Relaxed structures: Ge3Si3N8

Biaxial strain was applied to Ge3Si3N8 in the (0001) plane. Positive strain is tensile. Indices refer to the conventional cell of the ordered crystal (R3). On the cubic axes of the simpler crystal in which Si and Ge aren't told apart, (0001) is of the type {111}. The atoms and the rest of the lattice relaxed, so that the only stress is the imposed one.

Ge3Si3N8 (R3), relaxed in LDA (CP2K):
{"group": "R3", "cell": {"a": 9.287, "c": 5.698}, "sites": [["Ge", "9b", 0.1672, 0.7111, 0.5838], ["N", "3a", 0, 0, 0.4407], ["N", "3a", 0, 0, 0.9396], ["N", "9b", 0.1411, 0.3506, 0.3439], ["N", "9b", 0.1507, 0.795, 0.8629], ["Si", "9b", 0.1666, 0.4595, 0.0826]]}

Ge3Si3N8 (R3), +0.75% biaxial strain in the (0001) plane, relaxed in PBE (VASP):
{"group": "R3", "cell": {"a": 9.511, "c": 5.777}, "sites": [["Ge", "9b", 0.1668, 0.7105, 0.5834], ["N", "3a", 0, 0, 0.4386], ["N", "3a", 0, 0, 0.9373], ["N", "9b", 0.1395, 0.3506, 0.3433], ["N", "9b", 0.1512, 0.794, 0.8652], ["Si", "9b", 0.1663, 0.4601, 0.0827]]}

Ge3Si3N8 (R3), +0.75% biaxial strain in the (0001) plane, relaxed in LDA (CP2K):
{"group": "R3", "cell": {"a": 9.355, "c": 5.68}, "sites": [["Ge", "9b", 0.1669, 0.71, 0.5837], ["N", "3a", 0, 0, 0.4391], ["N", "3a", 0, 0, 0.9376], ["N", "9b", 0.1409, 0.3509, 0.3446], ["N", "9b", 0.1507, 0.7943, 0.8634], ["Si", "9b", 0.1663, 0.4599, 0.0827]]}

Ge3Si3N8 (R3), +1.5% biaxial strain in the (0001) plane, relaxed in PBE (VASP):
{"group": "R3", "cell": {"a": 9.582, "c": 5.758}, "sites": [["Ge", "9b", 0.1666, 0.7095, 0.5833], ["N", "3a", 0, 0, 0.4371], ["N", "3a", 0, 0, 0.9354], ["N", "9b", 0.1393, 0.3508, 0.3441], ["N", "9b", 0.1511, 0.7934, 0.8657], ["Si", "9b", 0.166, 0.4603, 0.0828]]}

Ge3Si3N8 (R3), +1.5% biaxial strain in the (0001) plane, relaxed in LDA (CP2K):
{"group": "R3", "cell": {"a": 9.424, "c": 5.663}, "sites": [["Ge", "9b", 0.1666, 0.709, 0.5835], ["N", "3a", 0, 0, 0.4375], ["N", "3a", 0, 0, 0.9357], ["N", "9b", 0.1407, 0.3512, 0.3454], ["N", "9b", 0.1506, 0.7936, 0.8639], ["Si", "9b", 0.166, 0.4602, 0.0828]]}

Ge3Si3N8 (R3), +2.25% biaxial strain in the (0001) plane, relaxed in PBE (VASP):
{"group": "R3", "cell": {"a": 9.653, "c": 5.74}, "sites": [["Ge", "9b", 0.1663, 0.7086, 0.5831], ["N", "3a", 0, 0, 0.4358], ["N", "3a", 0, 0, 0.9338], ["N", "9b", 0.139, 0.3511, 0.3448], ["N", "9b", 0.151, 0.7928, 0.8661], ["Si", "9b", 0.1658, 0.4606, 0.0829]]}

Ge3Si3N8 (R3), +2.25% biaxial strain in the (0001) plane, relaxed in LDA (CP2K):
{"group": "R3", "cell": {"a": 9.494, "c": 5.645}, "sites": [["Ge", "9b", 0.1663, 0.7082, 0.5834], ["N", "3a", 0, 0, 0.436], ["N", "3a", 0, 0, 0.934], ["N", "9b", 0.1405, 0.3516, 0.3461], ["N", "9b", 0.1504, 0.793, 0.8643], ["Si", "9b", 0.1658, 0.4605, 0.0828]]}

Ge3Si3N8 (R3), +2.25% biaxial strain in the (0001) plane, other dimensions held, relaxed in PBE (VASP):
{"group": "R3", "cell": {"a": 9.653, "c": 5.796}, "sites": [["Ge", "9b", 0.1666, 0.7095, 0.5834], ["N", "3a", 0, 0, 0.4354], ["N", "3a", 0, 0, 0.9336], ["N", "9b", 0.1387, 0.3513, 0.3446], ["N", "9b", 0.1506, 0.7923, 0.8663], ["Si", "9b", 0.166, 0.4602, 0.0827]]}

Ge3Si3N8 (R3), +2.25% biaxial strain in the (0001) plane, other dimensions held, relaxed in LDA (CP2K):
{"group": "R3", "cell": {"a": 9.494, "c": 5.699}, "sites": [["Ge", "9b", 0.1666, 0.709, 0.5836], ["N", "3a", 0, 0, 0.4357], ["N", "3a", 0, 0, 0.9338], ["N", "9b", 0.1401, 0.3518, 0.3459], ["N", "9b", 0.15, 0.7925, 0.8645], ["Si", "9b", 0.166, 0.4601, 0.0827]]}
